Relaxed structures: Ru2RhPt

One point defect at a time was put into Ru2RhPt: Ru vacancy (next to 4 Rh and 8 Ru); Ru-on-Rh antisite; Pt-on-Rh antisite. The perfect cell has 32 atoms. Its lattice was held, and the atoms relaxed.

Ru2RhPt (P4mm), relaxed in r2SCAN (VASP):
{"group": "P4mm", "cell": {"a": 2.698, "c": 7.717}, "sites": [["Pt", "1b", 0.5, 0.5, 0.2569], ["Rh", "1a", 0, 0, 0.5196], ["Ru", "1a", 0, 0, 0.999], ["Ru", "1b", 0.5, 0.5, 0.764]]}

A neutral Ru vacancy (next to 4 Rh and 8 Ru) in Ru2RhPt (P4mm), 32-atom cell, relaxed in r2SCAN (VASP):
{"group": "I4mm", "cell": {"a": 7.631, "c": 15.433}, "sites": [["Pt", "2a", 0, 0, 0.3692], ["Pt", "2a", 0, 0, 0.8721], ["Pt", "4b", 0, 0.5, 0.3733], ["Pt", "8c", 0.2495, 0.2495, 0.3715], ["Rh", "8d", 0, 0.2453, 0.2371], ["Rh", "8d", 0, 0.2516, 0.7413], ["Ru", "2a", 0, 0, 0.6175], ["Ru", "4b", 0, 0.5, 0.1167], ["Ru", "8c", 0.2492, 0.2492, 0.6184], ["Ru", "8d", 0, 0.2435, 0.0026], ["Ru", "8d", 0, 0.2479, 0.5002]]}

A neutral Ru vacancy (next to 4 Rh and 8 Ru) in Ru2RhPt (P4mm), 32-atom cell, relaxed in PBEsol (Quantum ESPRESSO):
{"group": "I4mm", "cell": {"a": 7.586, "c": 15.313}, "sites": [["Pt", "2a", 0, 0, 0.3694], ["Pt", "2a", 0, 0, 0.8722], ["Pt", "4b", 0, 0.5, 0.373], ["Pt", "8c", 0.2496, 0.2496, 0.3716], ["Rh", "8d", 0, 0.2456, 0.2376], ["Rh", "8d", 0, 0.2514, 0.7414], ["Ru", "2a", 0, 0, 0.6176], ["Ru", "4b", 0, 0.5, 0.117], ["Ru", "8c", 0.2492, 0.2492, 0.6184], ["Ru", "8d", 0, 0.2443, 0.0021], ["Ru", "8d", 0, 0.2482, 0.4999]]}

A neutral Pt-on-Rh antisite in Ru2RhPt (P4mm), 32-atom cell, relaxed in r2SCAN (VASP):
{"group": "I4mm", "cell": {"a": 7.631, "c": 15.433}, "sites": [["Pt", "2a", 0, 0, 0.2407], ["Pt", "8d", 0, 0.2495, 0.8716], ["Pt", "8d", 0, 0.2511, 0.3722], ["Rh", "2a", 0, 0, 0.7396], ["Rh", "4b", 0, 0.5, 0.2403], ["Rh", "8c", 0.2486, 0.2486, 0.7402], ["Ru", "2a", 0, 0, 0.0008], ["Ru", "2a", 0, 0, 0.5007], ["Ru", "4b", 0, 0.5, 0.0005], ["Ru", "8c", 0.2499, 0.2499, 0.0006], ["Ru", "8d", 0, 0.2506, 0.6178], ["Ru", "8d", 0, 0.2531, 0.1171]]}

A neutral Pt-on-Rh antisite in Ru2RhPt (P4mm), 32-atom cell, relaxed in PBEsol (Quantum ESPRESSO):
{"group": "I4mm", "cell": {"a": 7.586, "c": 15.313}, "sites": [["Pt", "2a", 0, 0, 0.2407], ["Pt", "8d", 0, 0.2495, 0.8717], ["Pt", "8d", 0, 0.251, 0.3723], ["Rh", "2a", 0, 0, 0.7398], ["Rh", "4b", 0, 0.5, 0.2404], ["Rh", "8c", 0.2487, 0.2487, 0.7404], ["Ru", "2a", 0, 0, 0.0004], ["Ru", "2a", 0, 0, 0.5003], ["Ru", "4b", 0, 0.5, 0.0002], ["Ru", "8c", 0.2499, 0.2499, 0.0003], ["Ru", "8d", 0, 0.2504, 0.6179], ["Ru", "8d", 0, 0.2527, 0.1173]]}
